Relaxed structures: Ca2ZrO4

In Ca2ZrO4, one O atom in 16 (5-fold site) was replaced by H or P. All runs used one cell of 28 atoms, in which the atoms and the lattice relaxed.

Ca2ZrO4 (Pbam), relaxed in PBEsol (our DFT code):
{"group": "Pbam", "cell": {"a": 5.685, "b": 9.788, "c": 3.271}, "sites": [["Ca", "4g", 0.0673, 0.3199, 0], ["O", "4g", 0.23, 0.0435, 0], ["O", "4h", 0.139, 0.8045, 0.5], ["Zr", "2b", 0, 0, 0.5]]}

Ca2ZrO4 (Pbam), relaxed in BEEF-vdW (VASP):
{"group": "Pbam", "cell": {"a": 5.776, "b": 10.017, "c": 3.316}, "sites": [["Ca", "4g", 0.0658, 0.3199, 0], ["O", "4g", 0.2291, 0.0437, 0], ["O", "4h", 0.1383, 0.8069, 0.5], ["Zr", "2b", 0, 0, 0.5]]}

H substituting for O (5-fold site) in Ca2ZrO4 (Pbam), 1 in 16, spin-polarized, relaxed in HSE06 (our DFT code):
28
Lattice="0 0 6.6052 5.7155 0.0367 3.3026 0.0629 9.8215 0" pbc="T T T"
Zr 0.11 0.053 1.651
O 2.074 3.012 1.651
Zr 2.857 4.916 1.651
H 0.813 7.844 1.651
Ca 3.259 1.771 3.314
Ca 0.395 3.123 3.314
O 4.17 4.52 3.295
O 1.562 5.369 3.294
Ca 5.329 6.693 3.26
Ca 2.573 8.141 3.33
O 4.53 9.373 3.344
O 1.308 0.463 3.397
O 4.97 1.965 4.954
O 2.092 3.046 4.954
Zr 2.871 4.945 4.954
O 3.725 6.834 4.954
O 0.849 7.879 4.954
O 1.308 0.463 6.511
Ca 3.259 1.771 6.593
Ca 0.395 3.123 6.594
O 4.17 4.52 6.613
O 1.562 5.369 6.614
Ca 5.329 6.693 6.648
Ca 2.573 8.141 6.577
O 4.53 9.373 6.564
O 4.897 1.931 8.257
O 3.641 6.849 8.257
Zr 5.749 9.832 8.257

H substituting for O (5-fold site) in Ca2ZrO4 (Pbam), 1 in 16, spin-polarized, relaxed in PBEsol (our DFT code) (doubtful):
28
Lattice="0 0 6.5634 5.6936 0.0118 3.2817 0.0206 9.752 0" pbc="T T T"
Zr 0.029 0.096 1.641
O 2.041 2.966 1.641
Zr 2.833 4.877 1.641
H 0.839 7.838 1.641
Ca 5.29 6.597 3.238
O 1.324 0.401 3.303
Ca 3.226 1.753 3.274
Ca 0.38 3.145 3.299
O 4.159 4.46 3.276
O 1.527 5.34 3.278
Ca 2.522 8.03 3.322
O 4.444 9.295 3.329
O 4.912 1.951 4.923
O 2.06 2.983 4.923
Zr 2.851 4.89 4.923
O 3.699 6.793 4.923
O 0.808 7.808 4.923
O 1.324 0.401 6.542
Ca 0.38 3.145 6.546
Ca 2.522 8.03 6.523
O 4.444 9.295 6.516
Ca 3.226 1.753 6.571
O 4.159 4.46 6.569
O 1.527 5.34 6.567
Ca 5.29 6.597 6.607
O 4.894 1.909 8.204
O 3.598 6.817 8.204
Zr 5.689 9.724 8.204

H substituting for O (5-fold site) in Ca2ZrO4 (Pbam), 1 in 16, spin-polarized, relaxed in r2SCAN (our DFT code):
28
Lattice="0 0 6.6217 5.7194 0.035 3.3109 0.0603 9.797 0" pbc="T T T"
Zr 0.116 0.068 1.655
O 2.07 2.991 1.655
Zr 2.861 4.9 1.655
H 0.816 7.824 1.655
Ca 3.259 1.764 3.322
Ca 0.397 3.119 3.327
O 4.178 4.502 3.303
O 1.558 5.356 3.302
Ca 5.331 6.676 3.269
Ca 2.569 8.118 3.339
O 1.31 0.468 3.406
O 4.53 9.342 3.364
O 4.97 1.97 4.966
O 2.091 3.026 4.966
Zr 2.873 4.933 4.966
O 3.73 6.825 4.966
O 0.849 7.85 4.966
O 1.31 0.468 6.526
Ca 3.259 1.764 6.611
Ca 0.397 3.119 6.606
O 4.178 4.502 6.629
O 1.558 5.356 6.63
Ca 2.569 8.118 6.594
O 4.53 9.342 6.568
Ca 5.331 6.676 6.664
O 4.894 1.935 8.277
O 3.645 6.839 8.277
Zr 5.739 9.801 8.277

H substituting for O (5-fold site) in Ca2ZrO4 (Pbam), 1 in 16, spin-polarized, relaxed in BEEF-vdW (VASP):
28
Lattice="0 0 6.6734 5.78 0.0302 3.3367 0.0516 9.9662 0" pbc="T T T"
Zr 0.111 0.08 1.668
O 2.09 3.057 1.668
Zr 2.886 4.984 1.668
H 0.816 7.98 1.668
Ca 3.283 1.785 3.342
O 4.216 4.578 3.328
O 1.57 5.444 3.328
Ca 5.388 6.782 3.296
O 1.322 0.464 3.431
Ca 0.392 3.18 3.354
Ca 2.596 8.262 3.36
O 4.572 9.501 3.402
O 5.027 1.985 5.005
O 2.114 3.09 5.005
Zr 2.899 5.015 5.005
O 3.764 6.922 5.005
O 0.844 7.998 5.005
O 1.322 0.464 6.579
Ca 2.596 8.262 6.65
O 4.572 9.501 6.608
Ca 3.283 1.785 6.668
Ca 0.392 3.18 6.656
O 4.216 4.578 6.682
O 1.57 5.444 6.682
Ca 5.388 6.782 6.714
O 4.95 1.947 8.342
O 3.677 6.939 8.342
Zr 5.788 9.96 8.342

P substituting for O (5-fold site) in Ca2ZrO4 (Pbam), 1 in 16, spin-polarized, relaxed in HSE06 (our DFT code):
28
Lattice="0 0 6.6707 5.7251 0.0466 3.3354 0.0806 10.2035 0" pbc="T T T"
Zr 0.068 0.248 1.668
O 2.064 3.178 1.668
Zr 2.712 5.132 1.668
P 0.956 7.959 1.668
Ca 5.335 6.692 3.195
O 1.312 0.588 3.349
Ca 3.278 1.945 3.315
O 4.127 4.652 3.279
Ca 0.414 3.229 3.383
O 1.508 5.353 3.42
O 4.523 9.985 3.374
Ca 2.733 8.548 3.498
Zr 0.007 0.032 5.003
O 4.979 2.122 5.003
O 2.152 3.113 5.003
Zr 2.897 5.041 5.003
O 3.702 6.99 5.003
O 0.896 8.36 5.003
Ca 2.733 8.548 6.508
Ca 0.414 3.229 6.623
O 1.508 5.353 6.586
O 4.523 9.985 6.632
O 1.312 0.588 6.657
Ca 3.278 1.945 6.691
O 4.127 4.652 6.727
Ca 5.335 6.692 6.811
O 4.96 2.032 8.338
O 3.623 7.06 8.338

P substituting for O (5-fold site) in Ca2ZrO4 (Pbam), 1 in 16, spin-polarized, relaxed in PBEsol (our DFT code):
28
Lattice="0 0 6.6613 5.6988 0.0656 3.3307 0.1153 10.0293 0" pbc="T T T"
Zr 0.081 0.2 1.665
O 2.051 3.125 1.665
Zr 2.661 5.096 1.665
P 1.04 7.762 1.665
Ca 5.324 6.631 3.182
Ca 3.28 1.931 3.309
O 4.113 4.592 3.264
O 1.336 0.549 3.354
Ca 0.422 3.178 3.381
O 1.495 5.267 3.438
O 4.548 9.815 3.371
Ca 2.74 8.439 3.505
Zr 0.009 0.02 4.996
O 4.971 2.108 4.996
O 2.153 3.038 4.996
Zr 2.912 4.966 4.996
O 3.734 6.917 4.996
O 0.901 8.156 4.996
Ca 2.74 8.439 6.487
O 1.336 0.549 6.638
Ca 0.422 3.178 6.611
O 1.495 5.267 6.554
O 4.548 9.815 6.621
Ca 3.28 1.931 6.683
O 4.113 4.592 6.728
Ca 5.324 6.631 6.81
O 4.942 2.028 8.327
O 3.611 7.016 8.327

P substituting for O (5-fold site) in Ca2ZrO4 (Pbam), 1 in 16, spin-polarized, relaxed in r2SCAN (our DFT code):
28
Lattice="0 0 6.6901 5.7317 0.0517 3.3451 0.0901 10.1476 0" pbc="T T T"
Zr 0.074 0.231 1.673
O 2.063 3.155 1.673
Zr 2.702 5.12 1.673
P 0.979 7.899 1.673
Ca 5.347 6.678 3.194
Ca 3.287 1.941 3.325
O 4.138 4.626 3.283
O 1.326 0.575 3.366
Ca 0.417 3.212 3.395
O 1.509 5.328 3.439
O 4.537 9.928 3.385
Ca 2.738 8.513 3.514
Zr 0.003 0.025 5.018
O 4.988 2.122 5.018
O 2.156 3.084 5.018
Zr 2.914 5.016 5.018
O 3.723 6.972 5.018
O 0.887 8.277 5.018
Ca 2.738 8.513 6.521
Ca 0.417 3.212 6.64
O 1.509 5.328 6.596
O 1.326 0.575 6.669
Ca 3.287 1.941 6.71
O 4.537 9.928 6.65
O 4.138 4.626 6.752
Ca 5.347 6.678 6.842
O 4.965 2.031 8.363
O 3.628 7.052 8.363

P substituting for O (5-fold site) in Ca2ZrO4 (Pbam), 1 in 16, spin-polarized, relaxed in BEEF-vdW (VASP):
28
Lattice="0 0 6.7411 5.7929 0.041 3.3706 0.0703 10.3398 0" pbc="T T T"
Zr 0.077 0.25 1.685
O 2.093 3.217 1.685
Zr 2.752 5.188 1.685
P 0.936 8.09 1.685
Ca 5.397 6.783 3.237
O 4.185 4.707 3.323
O 1.327 0.598 3.379
Ca 3.311 1.956 3.351
Ca 0.413 3.276 3.418
O 1.528 5.435 3.445
O 4.557 10.106 3.401
Ca 2.748 8.651 3.524
O 5.033 2.138 5.056
O 2.171 3.159 5.056
Zr 2.934 5.106 5.056
O 3.726 7.08 5.056
O 0.894 8.477 5.056
Ca 2.748 8.651 6.588
O 1.327 0.598 6.733
Ca 0.413 3.276 6.694
O 1.528 5.435 6.666
O 4.557 10.106 6.711
Ca 3.311 1.956 6.761
O 4.185 4.707 6.788
Ca 5.397 6.783 6.875
Zr 5.787 0.066 8.426
O 5.016 2.055 8.426
O 3.667 7.141 8.426
